Relaxed structures: Cs2VOF5

Films of Cs2VOF5 with (100) faces were cut to different thicknesses. Each has the bulk's composition, and bare surfaces. Indices refer to the conventional cell of the ordered crystal (I4mm). On the cubic axes of the simpler crystal in which O and F aren't told apart, (100) is of the type {110}. The in-plane lattice was held at the bulk's, and all atoms relaxed.

Cs2VOF5 (I4mm), relaxed in PBEsol (Quantum ESPRESSO):
{"group": "I4mm", "cell": {"a": 6.215, "c": 9.192}, "sites": [["Cs", "4b", 0, 0.5, 0.4999], ["F", "2a", 0, 0, 0.4552], ["F", "8c", 0.2083, 0.2083, 0.26], ["O", "2a", 0, 0, 0.0638], ["V", "2a", 0, 0, 0.2407]]}

Cs2VOF5 (I4mm), relaxed in AM05 (SIESTA):
{"group": "I4mm", "cell": {"a": 6.32, "c": 9.314}, "sites": [["Cs", "4b", 0, 0.5, 0.5], ["F", "2a", 0, 0, 0.4531], ["F", "8c", 0.2057, 0.2057, 0.2597], ["O", "2a", 0, 0, 0.066], ["V", "2a", 0, 0, 0.2413]]}

The (100) surface of Cs2VOF5 (I4mm), 6.2 Å film, relaxed in r2SCAN (VASP):
18
Lattice="6.2696 0 0 0 9.1786 0 0 0 18.7018" pbc="T T F"
F 1.793 2.202 6.614
F 4.476 2.202 6.614
Cs 0 0.057 7.764
V 3.135 2.391 7.825
F 3.135 0.42 7.919
O 3.135 4.015 7.867
Cs 0 4.454 7.921
F 1.849 2.229 9.189
F 4.421 2.229 9.189
F 1.286 6.818 9.513
F 4.984 6.818 9.513
F 0 5.009 10.783
O 0 8.605 10.835
Cs 3.135 9.043 10.781
Cs 3.135 4.646 10.938
V 0 6.98 10.877
F 1.341 6.792 12.088
F 4.928 6.792 12.088

The (100) surface of Cs2VOF5 (I4mm), 6.2 Å film, relaxed in PBEsol (Quantum ESPRESSO):
18
Lattice="6.215 0 0 0 9.1931 0 0 0 18.7018" pbc="T T F"
F 1.769 2.206 6.657
F 4.446 2.206 6.657
Cs 0 0.089 7.8
V 3.108 2.394 7.862
O 3.108 4.017 7.906
F 3.108 0.42 7.952
Cs 0 4.439 7.963
F 1.828 2.23 9.225
F 4.387 2.23 9.225
F 1.279 6.826 9.477
F 4.936 6.826 9.477
F 0 5.016 10.75
Cs 3.108 9.035 10.739
V 0 6.991 10.84
O 0 8.614 10.795
Cs 3.108 4.685 10.901
F 1.339 6.803 12.045
F 4.876 6.803 12.045

The (100) surface of Cs2VOF5 (I4mm), 6.2 Å film, relaxed in AM05 (SIESTA):
18
Lattice="6.3188 0 0 0 9.3159 0 0 0 18.7018" pbc="T T F"
F 1.817 2.237 6.653
F 4.502 2.237 6.653
Cs 0 0.088 7.768
V 3.159 2.421 7.866
O 3.159 4.051 7.906
Cs 0 4.494 7.943
F 3.159 0.446 7.956
F 1.873 2.264 9.233
F 4.446 2.264 9.233
F 1.287 6.922 9.469
F 5.032 6.922 9.469
F 0 5.104 10.746
V 0 7.079 10.836
O 0 8.709 10.796
Cs 3.159 9.151 10.758
Cs 3.159 4.746 10.934
F 1.343 6.895 12.049
F 4.976 6.895 12.049

The (100) surface of Cs2VOF5 (I4mm), 9.3 Å film, relaxed in r2SCAN (VASP):
27
Lattice="6.2696 0 0 0 9.1786 0 0 0 21.8081" pbc="T T F"
F 1.793 2.173 6.508
F 4.477 2.173 6.508
V 3.135 2.383 7.715
O 3.135 4.009 7.739
Cs 0 0.082 7.762
F 3.135 0.424 7.872
Cs 0 4.424 7.933
F 1.837 2.255 9.076
F 4.432 2.255 9.076
F 1.29 6.795 9.6
F 4.979 6.795 9.6
Cs 3.135 0.071 10.904
Cs 3.135 4.529 10.904
F 0 4.997 10.904
V 0 6.984 10.904
O 0 8.607 10.904
F 1.29 6.795 12.209
F 4.979 6.795 12.209
F 1.837 2.255 12.732
F 4.432 2.255 12.732
F 3.135 0.424 13.936
Cs 0 4.424 13.875
Cs 0 0.082 14.046
V 3.135 2.383 14.093
O 3.135 4.009 14.069
F 1.793 2.173 15.3
F 4.477 2.173 15.3

The (100) surface of Cs2VOF5 (I4mm), 9.3 Å film, relaxed in PBEsol (Quantum ESPRESSO):
27
Lattice="6.215 0 0 0 9.1931 0 0 0 21.8081" pbc="T T F"
F 1.77 2.174 6.56
F 4.445 2.174 6.56
Cs 0 0.125 7.829
V 3.108 2.39 7.759
O 3.108 4.014 7.785
F 3.108 0.432 7.936
Cs 0 4.408 8.006
F 1.812 2.268 9.12
F 4.403 2.268 9.12
F 1.284 6.79 9.605
F 4.931 6.79 9.605
Cs 3.108 0.088 10.904
Cs 3.108 4.54 10.904
F 0 4.987 10.904
V 0 6.984 10.904
O 0 8.605 10.904
F 1.284 6.79 12.204
F 4.931 6.79 12.204
F 1.812 2.268 12.688
F 4.403 2.268 12.688
Cs 0 4.408 13.802
F 3.108 0.432 13.872
Cs 0 0.125 13.979
V 3.108 2.39 14.049
O 3.108 4.014 14.023
F 1.77 2.174 15.248
F 4.445 2.174 15.248

The (100) surface of Cs2VOF5 (I4mm), 9.3 Å film, relaxed in AM05 (SIESTA):
27
Lattice="6.3188 0 0 0 9.3159 0 0 0 21.8081" pbc="T T F"
F 1.818 2.202 6.518
F 4.5 2.202 6.518
V 3.159 2.417 7.723
O 3.159 4.049 7.744
Cs 0 0.131 7.781
F 3.159 0.46 7.909
Cs 0 4.459 7.97
F 1.855 2.306 9.089
F 4.464 2.306 9.089
F 1.289 6.879 9.598
F 5.03 6.879 9.598
Cs 3.159 0.097 10.904
Cs 3.159 4.6 10.904
F 0 5.069 10.904
V 0 7.067 10.904
O 0 8.696 10.904
F 1.289 6.879 12.21
F 5.03 6.879 12.21
F 1.855 2.306 12.719
F 4.464 2.306 12.719
Cs 0 4.459 13.838
F 3.159 0.46 13.899
Cs 0 0.131 14.028
V 3.159 2.417 14.085
O 3.159 4.049 14.064
F 1.818 2.202 15.29
F 4.5 2.202 15.29

The (100) surface of Cs2VOF5 (I4mm), 12.4 Å film, relaxed in r2SCAN (VASP):
36
Lattice="6.2696 0 0 0 9.1786 0 0 0 24.9144" pbc="T T F"
F 1.795 2.167 6.507
F 4.474 2.167 6.507
Cs 0 0.068 7.713
V 3.135 2.374 7.718
O 3.135 4 7.744
F 3.135 0.415 7.873
Cs 0 4.409 7.9
F 1.838 2.243 9.078
F 4.432 2.243 9.078
F 1.289 6.788 9.513
F 4.981 6.788 9.513
V 0 6.987 10.822
O 0 8.612 10.806
Cs 3.135 0.05 10.886
Cs 3.135 4.557 10.889
F 0 5.011 10.853
F 1.302 6.823 12.115
F 4.968 6.823 12.115
F 1.833 2.234 12.8
F 4.437 2.234 12.8
Cs 0 4.64 14.028
Cs 0 9.146 14.025
F 3.135 0.421 14.061
V 3.135 2.398 14.093
O 3.135 4.023 14.108
F 1.846 2.198 15.401
F 4.423 2.198 15.401
F 1.297 6.832 15.837
F 4.973 6.832 15.837
F 0 5.004 17.042
Cs 3.135 8.998 17.014
Cs 3.135 4.657 17.201
V 0 6.963 17.196
O 0 8.589 17.171
F 1.339 6.756 18.407
F 4.93 6.756 18.407

The (100) surface of Cs2VOF5 (I4mm), 12.4 Å film, relaxed in PBEsol (Quantum ESPRESSO):
36
Lattice="6.215 0 0 0 9.1931 0 0 0 24.9144" pbc="T T F"
F 1.773 2.172 6.592
F 4.442 2.172 6.592
Cs 0 0.109 7.798
V 3.108 2.384 7.798
O 3.108 4.008 7.825
F 3.108 0.424 7.965
Cs 0 4.392 7.991
F 1.814 2.257 9.156
F 4.401 2.257 9.156
F 1.281 6.784 9.526
F 4.934 6.784 9.526
V 0 6.99 10.83
O 0 8.614 10.816
Cs 3.108 0.057 10.915
Cs 3.108 4.573 10.916
F 0 5.007 10.874
F 1.299 6.827 12.118
F 4.916 6.827 12.118
F 1.808 2.23 12.797
F 4.407 2.23 12.797
F 3.108 0.411 14.04
Cs 0 4.654 14
Cs 0 9.17 13.998
V 3.108 2.394 14.085
O 3.108 4.017 14.099
F 1.826 2.187 15.389
F 4.389 2.187 15.389
F 1.294 6.854 15.758
F 4.922 6.854 15.758
F 0 5.021 16.949
Cs 3.108 8.989 16.923
Cs 3.108 4.705 17.116
V 0 6.98 17.116
O 0 8.604 17.09
F 1.335 6.769 18.322
F 4.88 6.769 18.322

The (100) surface of Cs2VOF5 (I4mm), 12.4 Å film, relaxed in AM05 (SIESTA):
36
Lattice="6.3188 0 0 0 9.3159 0 0 0 24.9144" pbc="T T F"
F 1.821 2.203 6.531
F 4.498 2.203 6.531
Cs 0 0.114 7.723
V 3.159 2.412 7.743
O 3.159 4.043 7.766
F 3.159 0.452 7.915
Cs 0 4.443 7.929
F 1.857 2.294 9.105
F 4.462 2.294 9.105
F 1.287 6.875 9.487
F 5.032 6.875 9.487
F 0 5.091 10.837
V 0 7.075 10.797
O 0 8.706 10.781
Cs 3.159 0.06 10.883
Cs 3.159 4.635 10.898
F 1.304 6.917 12.091
F 5.015 6.917 12.091
F 1.855 2.259 12.824
F 4.463 2.259 12.824
Cs 0 4.718 14.031
Cs 0 9.293 14.016
F 3.159 0.433 14.077
V 3.159 2.417 14.118
O 3.159 4.048 14.133
F 1.873 2.217 15.428
F 4.446 2.217 15.428
F 1.302 6.952 15.809
F 5.016 6.952 15.809
F 0 5.11 16.999
Cs 3.159 9.101 16.985
O 0 8.701 17.149
Cs 3.159 4.772 17.192
V 0 7.07 17.171
F 1.339 6.861 18.384
F 4.98 6.861 18.384
